Computed properties of Ru2RhAl (P2/m)

This crystal was derived from Ru2RhPt (P2/m; itself made from Ru by substitution) by replacing Pt by Al.

Method
Structure relaxed by r2SCAN in a DFT program. Relaxed separately: PBEsol.

Computing times, on virtual CPUs of a shared Intel Xeon server
Method | k-points | One run
r2SCAN | 9×15×9 | 71 s on 1 CPU
PBEsol | 9×15×9 | 46 s on 1 CPU
HSE06 | 7×12×7 | 68 s on 4 CPUs
One run is the wall time to compute the 4-atom cell from scratch, at fixed geometry with those k-points, plus any analysis of its bands, orbitals and charges, which differs between methods.

A machine-learned potential finds that this structure, once disturbed, distorts and gains at least 37 meV per atom. The plasma energy is the unscreened one, from the bands' slopes on the Fermi surface, which was sampled on a fine grid of its own, and not on the k-mesh. It is not the plasmon's energy, which is shifted by transitions between bands. Among metals that have been measured, Drude fits to optical data mostly come within 10% of such values for simple and noble metals. They are up to about 40% lower for transition metals and their compounds, and lower still for strongly correlated ones. The mean over directions is a root mean square. The product ρλ of resistivity and mean free path follows from the Fermi surface alone, which was sampled on a fine grid of its own, and not on the k-mesh. It assumes one mean free path λ for all electrons, and gives neither ρ nor λ by itself. The smaller it is, the less resistivity a thin film's or wire's surfaces add. As a guide to real films it is rough: among metals that have been measured, fits to resistivity against thickness match it for some, and are larger for most, at times tenfold. The mean over directions is a harmonic one.

Structure
The crystal is monoclinic (P2/m). Its primitive cell in extended XYZ format, in Å:
4
Lattice="4.6122 0 0.1274 0 2.7302 0 -1.4166 0 4.295" pbc="T T T"
Ru 0 0 0
Ru -0.708 1.365 2.147
Rh 2.306 1.365 0.064
Al 1.598 0 2.211

Properties
Method | Formation energy (eV/atom) | Volume per atom (Å³) | Drude plasma energy (mean over directions), in eV | Resistivity times mean free path, ρλ (mean over directions), in 10⁻¹⁶ Ω m²
r2SCAN | −0.237 | 13.64 | 6.14 | 6.52
PBEsol | −0.213 | 13.49 | 6.09 | 6.48

It has no band gap in r2SCAN, and the states at the Fermi level are mainly Ru d. It has none in HSE06 either. The machine-learned potential SevenNet-l3i5 has no result, as it relaxes the crystal to another structure.

Stability
At 0 K, PBEsol finds no imaginary vibration at the zone centre.